Relaxed structures: Mg3B2O6

One point defect at a time was put into Mg3B2O6: B vacancy; Mg vacancy (site 1 of 2); H interstitial. The perfect cell has 44 atoms. Its lattice was held, and the atoms relaxed.

A neutral B vacancy in Mg3B2O6 (Pnnm), 44-atom cell, spin-polarized, relaxed in PBEsol (VASP):
43
Lattice="-4.5026 5.3783 0 -4.5026 -5.3783 0 4.5026 0 8.4257" pbc="T T T"
O -3.395 -3.646 0.019
O -5.645 -1.745 -0.001
B -6.981 -1.39 0.005
Mg -4.519 -0.006 0.002
B -6.56 1.381 0.021
O -5.645 3.633 0.001
O -3.182 -1.103 1.168
O -5.861 1.098 1.198
O -1.356 1.095 1.159
O -3.178 4.271 1.18
Mg -4.542 -2.674 1.593
Mg -4.509 2.691 1.591
Mg -2.254 -0.033 2.613
Mg -6.799 -0.028 2.683
O -3.557 -3.795 3.027
O -5.401 -1.56 3.036
O -0.91 -1.558 3.037
O -3.548 1.573 3.037
Mg -2.273 -2.68 4.213
B -4.695 -1.311 4.213
B -0.197 -1.242 4.213
O 1.159 -1.016 4.213
O -3.362 -0.942 4.213
O -5.607 0.998 4.213
O -0.992 1.004 4.213
B -4.263 1.31 4.213
Mg -2.184 2.678 4.213
O -0.91 -1.558 5.389
O -3.548 1.573 5.389
O 0.946 1.583 5.399
O -0.899 3.818 5.39
Mg 2.206 -0.028 5.743
Mg -2.254 -0.033 5.813
Mg -0.007 -2.687 6.835
Mg -0.039 2.704 6.833
O -1.358 -4.28 7.228
O 1.325 -1.108 7.246
O -3.182 -1.103 7.258
O -1.356 1.095 7.267
B 2.025 -1.39 8.42
Mg 4.486 -0.006 8.423
B 2.445 1.381 8.404
O 1.108 1.733 8.407

A neutral Mg vacancy (site 1 of 2) in Mg3B2O6 (Pnnm), 44-atom cell, spin-polarized, relaxed in PBEsol (VASP):
43
Lattice="-4.5026 5.3783 0 -4.5026 -5.3783 0 4.5026 0 8.4257" pbc="T T T"
O -3.396 -3.614 0.017
O -5.61 -1.765 0.017
B -6.935 -1.375 0.006
B -2.505 -1.368 0.029
B -6.573 1.375 0.006
B -1.997 1.368 0.029
O -3.32 1.686 0.106
O -5.686 3.692 0.106
O -3.222 -1.074 1.193
O -5.85 1.116 1.176
O -1.281 1.074 1.193
O -3.155 4.262 1.176
Mg -4.503 2.689 1.528
Mg -4.503 -2.689 1.561
Mg -6.754 0 2.636
Mg -2.251 0 2.626
O -3.599 -3.788 3.034
O -5.406 -1.591 3.034
O -0.921 -1.598 3.03
O -3.582 1.598 3.03
B -4.7 -1.285 4.206
B -0.206 -1.329 4.196
O -3.363 -0.951 4.2
O 1.131 -0.985 4.182
O -5.634 0.985 4.182
O -1.139 0.951 4.2
B -4.297 1.329 4.196
B 0.197 1.285 4.206
Mg -2.266 -2.682 4.251
Mg -2.237 2.682 4.251
O 0.94 1.496 5.341
O -0.94 3.882 5.341
O -0.9 -1.595 5.38
O -3.603 1.595 5.38
Mg -2.251 0 5.728
Mg 2.251 0 5.812
Mg 0 -2.689 6.858
O -1.329 -4.28 7.26
O 1.329 -1.098 7.26
O -3.067 -0.967 7.271
O -1.436 0.967 7.271
Mg -0.011 0.051 8.366
Mg 0.011 5.328 8.366

A neutral H interstitial in Mg3B2O6 (Pnnm), 44-atom cell, spin-polarized, relaxed in PBEsol (VASP):
45
Lattice="-4.5026 5.3783 0 -4.5026 -5.3783 0 4.5026 0 8.4257" pbc="T T T"
O -3.398 -3.664 0.022
O -5.663 -1.771 0.038
B -6.992 -1.398 0.026
B -2.478 -1.413 0.02
B -2.054 1.346 0.004
B -6.569 1.352 0.008
O -5.642 3.609 0.017
O -3.185 -1.128 1.191
O -1.357 1.044 1.179
O -5.856 1.064 1.179
O -3.203 4.28 1.205
Mg -4.487 2.572 1.512
Mg -4.518 -2.726 1.604
H -0.21 -0.774 2.47
Mg -6.706 0.005 2.689
Mg -2.4 0.049 2.674
O -0.816 -1.415 2.927
O -5.41 -1.588 3.047
O -3.593 1.621 3.012
O -3.619 -3.846 3.065
B -4.701 -1.299 4.219
O -3.352 -1.011 4.202
O -1.175 0.949 4.213
O -5.655 0.992 4.225
B 0.164 1.24 4.236
B -4.372 1.618 4.228
Mg -2.236 2.68 4.236
B -0.113 -1.62 4.294
O 1.144 -0.988 4.27
Mg -2.329 -2.752 4.358
O -0.988 -1.603 5.406
O 0.852 1.526 5.428
O -3.575 1.593 5.427
O -0.888 3.796 5.403
Mg -2.285 0.003 5.762
Mg 2.246 -0.032 5.787
Mg -0.014 -2.711 6.862
Mg -0.036 2.659 6.857
O -1.357 -4.299 7.25
O -3.182 -1.126 7.27
O 1.328 -1.125 7.268
O -1.364 1.068 7.262
Mg -0.026 -0.047 8.407
O 1.111 1.696 8.424
Mg -0.018 5.362 8.369
